Relaxed structures: In4GaP4Sb

In In4GaP4Sb, every P atom was replaced by N or As. Each began in the structure of In4GaP4Sb, and the atoms and the lattice relaxed within its symmetry.

In4GaP4Sb (R3m), relaxed in LDA (VASP):
{"group": "R3m", "cell": {"a": 4.147, "c": 51.154}, "sites": [["Ga", "3a", 0, 0, 0.4001], ["In", "3a", 0, 0, 0.0049], ["In", "3a", 0, 0, 0.1943], ["In", "3a", 0, 0, 0.6063], ["In", "3a", 0, 0, 0.7953], ["P", "3a", 0, 0, 0.0544], ["P", "3a", 0, 0, 0.446], ["P", "3a", 0, 0, 0.6552], ["P", "3a", 0, 0, 0.8448], ["Sb", "3a", 0, 0, 0.2487]]}

In4GaP4Sb (R3m), relaxed in r2SCAN+D3(BJ) (our DFT code):
{"group": "R3m", "cell": {"a": 4.179, "c": 51.57}, "sites": [["Ga", "3a", 0, 0, 0.5998], ["In", "3a", 0, 0, 0.2047], ["In", "3a", 0, 0, 0.3938], ["In", "3a", 0, 0, 0.8056], ["In", "3a", 0, 0, 0.9951], ["P", "3a", 0, 0, 0.1552], ["P", "3a", 0, 0, 0.3449], ["P", "3a", 0, 0, 0.554], ["P", "3a", 0, 0, 0.9457], ["Sb", "3a", 0, 0, 0.7512]]}

In4GaP4Sb (R3m), relaxed in HSE06 (our DFT code):
{"group": "R3m", "cell": {"a": 4.198, "c": 51.769}, "sites": [["Ga", "3a", 0, 0, 0.5998], ["In", "3a", 0, 0, 0.2045], ["In", "3a", 0, 0, 0.3939], ["In", "3a", 0, 0, 0.8055], ["In", "3a", 0, 0, 0.9953], ["P", "3a", 0, 0, 0.155], ["P", "3a", 0, 0, 0.3451], ["P", "3a", 0, 0, 0.5539], ["P", "3a", 0, 0, 0.9459], ["Sb", "3a", 0, 0, 0.7511]]}

In4GaN4Sb (R3m), unstable to distortion according to a learned potential, relaxed in PBEsol (our DFT code):
{"group": "R3m", "cell": {"a": 3.397, "c": 52.077}, "sites": [["Ga", "3a", 0, 0, 0.5965], ["In", "3a", 0, 0, 0.2109], ["In", "3a", 0, 0, 0.3732], ["In", "3a", 0, 0, 0.8203], ["In", "3a", 0, 0, 0.9826], ["N", "3a", 0, 0, 0.1697], ["N", "3a", 0, 0, 0.3313], ["N", "3a", 0, 0, 0.5595], ["N", "3a", 0, 0, 0.9409], ["Sb", "3a", 0, 0, 0.7651]]}

In4GaN4Sb (R3m), unstable to distortion according to a learned potential, relaxed in r2SCAN+D3(BJ) (our DFT code):
{"group": "R3m", "cell": {"a": 3.391, "c": 53.316}, "sites": [["Ga", "3a", 0, 0, 0.5959], ["In", "3a", 0, 0, 0.2115], ["In", "3a", 0, 0, 0.37], ["In", "3a", 0, 0, 0.8223], ["In", "3a", 0, 0, 0.9808], ["N", "3a", 0, 0, 0.1715], ["N", "3a", 0, 0, 0.3293], ["N", "3a", 0, 0, 0.56], ["N", "3a", 0, 0, 0.9401], ["Sb", "3a", 0, 0, 0.7687]]}

In4GaN4Sb (R3m), unstable to distortion according to a learned potential, relaxed in HSE06 (our DFT code):
{"group": "R3m", "cell": {"a": 3.4, "c": 53.554}, "sites": [["Ga", "3a", 0, 0, 0.4043], ["In", "3a", 0, 0, 0.0195], ["In", "3a", 0, 0, 0.1771], ["In", "3a", 0, 0, 0.6307], ["In", "3a", 0, 0, 0.7883], ["N", "3a", 0, 0, 0.0599], ["N", "3a", 0, 0, 0.4401], ["N", "3a", 0, 0, 0.6713], ["N", "3a", 0, 0, 0.8282], ["Sb", "3a", 0, 0, 0.2305]]}

In4GaAs4Sb (R3m), relaxed in r2SCAN (our DFT code):
{"group": "R3m", "cell": {"a": 4.323, "c": 53.121}, "sites": [["As", "3a", 0, 0, 0.1539], ["As", "3a", 0, 0, 0.3462], ["As", "3a", 0, 0, 0.5535], ["As", "3a", 0, 0, 0.9462], ["Ga", "3a", 0, 0, 0.5999], ["In", "3a", 0, 0, 0.2038], ["In", "3a", 0, 0, 0.3956], ["In", "3a", 0, 0, 0.804], ["In", "3a", 0, 0, 0.9961], ["Sb", "3a", 0, 0, 0.7507]]}

In4GaAs4Sb (R3m), relaxed in PBEsol (our DFT code):
{"group": "R3m", "cell": {"a": 4.308, "c": 52.89}, "sites": [["As", "3a", 0, 0, 0.1539], ["As", "3a", 0, 0, 0.3461], ["As", "3a", 0, 0, 0.5535], ["As", "3a", 0, 0, 0.9461], ["Ga", "3a", 0, 0, 0.6001], ["In", "3a", 0, 0, 0.2039], ["In", "3a", 0, 0, 0.3955], ["In", "3a", 0, 0, 0.804], ["In", "3a", 0, 0, 0.9961], ["Sb", "3a", 0, 0, 0.7508]]}

In4GaAs4Sb (R3m), relaxed in LDA (VASP):
{"group": "R3m", "cell": {"a": 4.271, "c": 52.448}, "sites": [["As", "3a", 0, 0, 0.1539], ["As", "3a", 0, 0, 0.3461], ["As", "3a", 0, 0, 0.5536], ["As", "3a", 0, 0, 0.9461], ["Ga", "3a", 0, 0, 0.6001], ["In", "3a", 0, 0, 0.2039], ["In", "3a", 0, 0, 0.3955], ["In", "3a", 0, 0, 0.8041], ["In", "3a", 0, 0, 0.996], ["Sb", "3a", 0, 0, 0.7508]]}

In4GaAs4Sb (R3m), relaxed in r2SCAN+D3(BJ) (our DFT code):
{"group": "R3m", "cell": {"a": 4.301, "c": 52.866}, "sites": [["As", "3a", 0, 0, 0.1539], ["As", "3a", 0, 0, 0.3462], ["As", "3a", 0, 0, 0.5536], ["As", "3a", 0, 0, 0.9462], ["Ga", "3a", 0, 0, 0.6], ["In", "3a", 0, 0, 0.2038], ["In", "3a", 0, 0, 0.3955], ["In", "3a", 0, 0, 0.804], ["In", "3a", 0, 0, 0.996], ["Sb", "3a", 0, 0, 0.7508]]}

In4GaAs4Sb (R3m), relaxed in HSE06 (our DFT code):
{"group": "R3m", "cell": {"a": 4.324, "c": 53.12}, "sites": [["As", "3a", 0, 0, 0.0536], ["As", "3a", 0, 0, 0.4466], ["As", "3a", 0, 0, 0.6536], ["As", "3a", 0, 0, 0.8463], ["Ga", "3a", 0, 0, 0.4001], ["In", "3a", 0, 0, 0.0037], ["In", "3a", 0, 0, 0.1962], ["In", "3a", 0, 0, 0.6042], ["In", "3a", 0, 0, 0.7964], ["Sb", "3a", 0, 0, 0.2493]]}

In4GaAs4Sb (R3m), held on the lattice of In4GaP4Sb, relaxed in r2SCAN (our DFT code):
{"group": "R3m", "cell": {"a": 4.2, "c": 51.797}, "sites": [["As", "3a", 0, 0, 0.0541], ["As", "3a", 0, 0, 0.4462], ["As", "3a", 0, 0, 0.654], ["As", "3a", 0, 0, 0.8459], ["Ga", "3a", 0, 0, 0.3998], ["In", "3a", 0, 0, 0.0042], ["In", "3a", 0, 0, 0.196], ["In", "3a", 0, 0, 0.6047], ["In", "3a", 0, 0, 0.7961], ["Sb", "3a", 0, 0, 0.2489]]}

In4GaAs4Sb (R3m), held on the lattice of In4GaP4Sb, relaxed in PBEsol (our DFT code):
{"group": "R3m", "cell": {"a": 4.179, "c": 51.58}, "sites": [["As", "3a", 0, 0, 0.1541], ["As", "3a", 0, 0, 0.3459], ["As", "3a", 0, 0, 0.5538], ["As", "3a", 0, 0, 0.9458], ["Ga", "3a", 0, 0, 0.6003], ["In", "3a", 0, 0, 0.2039], ["In", "3a", 0, 0, 0.3952], ["In", "3a", 0, 0, 0.8041], ["In", "3a", 0, 0, 0.9957], ["Sb", "3a", 0, 0, 0.7512]]}

In4GaAs4Sb (R3m), held on the lattice of In4GaP4Sb, relaxed in r2SCAN+D3(BJ) (our DFT code):
{"group": "R3m", "cell": {"a": 4.18, "c": 51.561}, "sites": [["As", "3a", 0, 0, 0.1541], ["As", "3a", 0, 0, 0.3459], ["As", "3a", 0, 0, 0.5538], ["As", "3a", 0, 0, 0.9458], ["Ga", "3a", 0, 0, 0.6003], ["In", "3a", 0, 0, 0.2039], ["In", "3a", 0, 0, 0.3952], ["In", "3a", 0, 0, 0.8041], ["In", "3a", 0, 0, 0.9957], ["Sb", "3a", 0, 0, 0.7511]]}

In4GaAs4Sb (R3m), held on the lattice of In4GaP4Sb, relaxed in HSE06 (our DFT code):
{"group": "R3m", "cell": {"a": 4.198, "c": 51.77}, "sites": [["As", "3a", 0, 0, 0.1539], ["As", "3a", 0, 0, 0.3462], ["As", "3a", 0, 0, 0.5536], ["As", "3a", 0, 0, 0.9461], ["Ga", "3a", 0, 0, 0.6001], ["In", "3a", 0, 0, 0.2037], ["In", "3a", 0, 0, 0.3955], ["In", "3a", 0, 0, 0.8039], ["In", "3a", 0, 0, 0.996], ["Sb", "3a", 0, 0, 0.751]]}
